Crystal record: BaCo2Ge2O7 (Cmcm)

The starting structure is that of BaZn2Si2O7 (Cmcm), with Zn replaced by Co, and Si replaced by Ge.

VASP relaxed the atoms and the lattice in PBE+U, with PBE PAW potentials (O, Co, Ge_d, Ba_sv_GW), a 520 eV cutoff, Gaussian smearing of 0.05 eV, U = 3.32 eV on Co d and 3×3×4 k-points along the computed cell's own vectors. r2SCAN was run once at that geometry, with no U, from the same starting spins. The spins are collinear and spin–orbit coupling is left out, so no moment has an orbital part. An atom's moment is the part within a sphere round it, so the atoms' moments needn't add up to the cell's. In a test, such moments on V to Ni lay typically 0.2 to 0.4 μB from measured ordered moments. In a test, a search of spin orders like the one below ended with antiparallel spins for three in four known antiferromagnets, and with parallel ones for seven in eight ferromagnets.

Computing times, on virtual CPUs of a shared Intel Xeon server
Method | k-points | Work | Runs | Total CPU time
PBE+U (VASP) | 3×3×4 | 1 cell of 24 atoms, relaxed | 7 | 3.6 h
r2SCAN (VASP) | 3×3×4 | 1 cell of 24 atoms, fixed geometry | 1 | 78 min
A total includes any relaxation, mostly from another method's geometry, and further runs for band edges, spin states, other properties or references, whose cells and meshes can differ.

The PBE+U formation energy is against the pure elements, each relaxed by the same method but with no U on Co. It includes the fitted corrections of Wang et al. (2021) that the Materials Project uses: −0.687 eV for each O and −1.638 eV for each Co. In a test on known compounds, such values lay typically 0.05 eV per atom from measured enthalpies, and over 0.18 in one case of ten. It doesn't show whether the crystal is stable against other compounds.

The crystal is orthorhombic (Cmcm). Its 24-atom cell in JSON:
{"lattice_angstrom": [[6.7002, -4.1389, 0.0], [6.7002, 4.1389, 0.0], [0.0, 0.0, 6.795]], "species": ["O", "O", "O", "O", "O", "O", "O", "O", "O", "O", "O", "O", "O", "O", "Co", "Co", "Co", "Co", "Ge", "Ge", "Ge", "Ge", "Ba", "Ba"], "fractional": [[0.8274, 0.7675, 0.25], [0.4423, 0.8178, 0.4698], [0.7675, 0.8274, 0.75], [0.4423, 0.8178, 0.0302], [0.1726, 0.2325, 0.75], [0.8995, 0.1005, 0.75], [0.5577, 0.1822, 0.5302], [0.1822, 0.5577, 0.4698], [0.5577, 0.1822, 0.9698], [0.8178, 0.4423, 0.9698], [0.1005, 0.8995, 0.25], [0.1822, 0.5577, 0.0302], [0.8178, 0.4423, 0.5302], [0.2325, 0.1726, 0.25], [0.2805, 0.2805, 0.5], [0.7195, 0.7195, 0.5], [0.2805, 0.2805, 0.0], [0.7195, 0.7195, 0.0], [0.6757, 0.0808, 0.75], [0.9192, 0.3243, 0.75], [0.0808, 0.6757, 0.25], [0.3243, 0.9192, 0.25], [0.7716, 0.2284, 0.25], [0.2284, 0.7716, 0.75]]}

Spin moments in μB, in the same order of atoms:
PBE+U: 0.00 −0.04 0.00 0.04 0.00 0.00 0.04 0.04 −0.04 0.04 0.00 −0.04 −0.04 0.00 2.70 −2.70 −2.70 2.70 0.00 0.00 0.00 0.00 0.00 0.00
r2SCAN: 0.00 −0.05 0.00 0.05 0.00 0.00 0.05 0.05 −0.05 0.05 0.00 −0.05 −0.05 0.00 2.64 −2.64 −2.64 2.64 0.00 0.00 0.00 0.00 0.00 0.00

Net spin moment of the 24-atom cell: PBE+U gives 0.00 μB, r2SCAN gives 0.00 μB
Formation energy: PBE+U gives −2.131 eV/atom
Volume: PBE+U gives 15.70 Å³ per atom

In PBE+U the state given has antiparallel spins that cancel, and a gap at the computed k-points. Its spins started with sizes of 4 μB on Co. The crystal was first relaxed from a start with parallel spins, and two other patterns of signs were then tried at that geometry. The lower lay 16 meV per atom of Co below the first state, so it was relaxed in its turn and is the one given. The first had parallel spins, with a net moment of 12.00 μB for this cell. An order that wasn't tried may lie lower. The relaxation kept the symmetry of the atoms and their starting spins. Any distortions of under 0.02 Å were then averaged out.